Relaxed structures: SnGe7

One point defect at a time was put into SnGe7: Sn-on-Ge antisite (site 3 of 7); Ge vacancy (site 5 of 7). The perfect cell has 32 atoms. Its lattice was held, and the atoms relaxed.

A neutral Sn-on-Ge antisite (site 3 of 7) in SnGe7 (P3m1), 32-atom cell, relaxed in PBEsol (GPAW):
{"group": "P3m1", "cell": {"a": 8.187, "c": 13.415}, "sites": [["Ge", "1a", 0, 0, 0.1445], ["Ge", "1b", "1/3", "2/3", 0.0965], ["Ge", "1b", "1/3", "2/3", 0.4183], ["Ge", "1b", "1/3", "2/3", 0.6012], ["Ge", "1c", "2/3", "1/3", 0.6583], ["Ge", "1c", "2/3", "1/3", 0.8437], ["Ge", "3d", 0.1604, 0.3207, 0.8417], ["Ge", "3d", 0.1658, 0.3316, 0.6577], ["Ge", "3d", 0.3325, 0.1663, 0.4186], ["Ge", "3d", 0.333, 0.1665, 0.0862], ["Ge", "3d", 0.3333, 0.1666, 0.9025], ["Ge", "3d", 0.3336, 0.1668, 0.6], ["Ge", "3d", 0.5014, 0.0027, 0.1469], ["Sn", "1a", 0, 0, 0.342], ["Sn", "1b", "1/3", "2/3", 0.9037], ["Sn", "3d", 0.5008, 0.0016, 0.3436]]}

A neutral Ge vacancy (site 5 of 7) in SnGe7 (P3m1), 32-atom cell, relaxed in PBEsol (GPAW):
{"group": "P3m1", "cell": {"a": 8.187, "c": 13.415}, "sites": [["Ge", "1a", 0, 0, 0.8165], ["Ge", "1b", "1/3", "2/3", 0.1429], ["Ge", "1c", "2/3", "1/3", 0.0872], ["Ge", "1c", "2/3", "1/3", 0.418], ["Ge", "1c", "2/3", "1/3", 0.602], ["Ge", "1c", "2/3", "1/3", 0.9034], ["Ge", "3d", 0.0036, 0.5018, 0.6559], ["Ge", "3d", 0.1505, 0.301, 0.6148], ["Ge", "3d", 0.1637, 0.3274, 0.8954], ["Ge", "3d", 0.1652, 0.3304, 0.082], ["Ge", "3d", 0.1653, 0.3305, 0.4296], ["Ge", "3d", 0.3317, 0.1659, 0.1447], ["Ge", "3d", 0.5008, 0.0016, 0.8417], ["Sn", "1b", "1/3", "2/3", 0.3474], ["Sn", "3d", 0.3287, 0.1643, 0.3435]]}
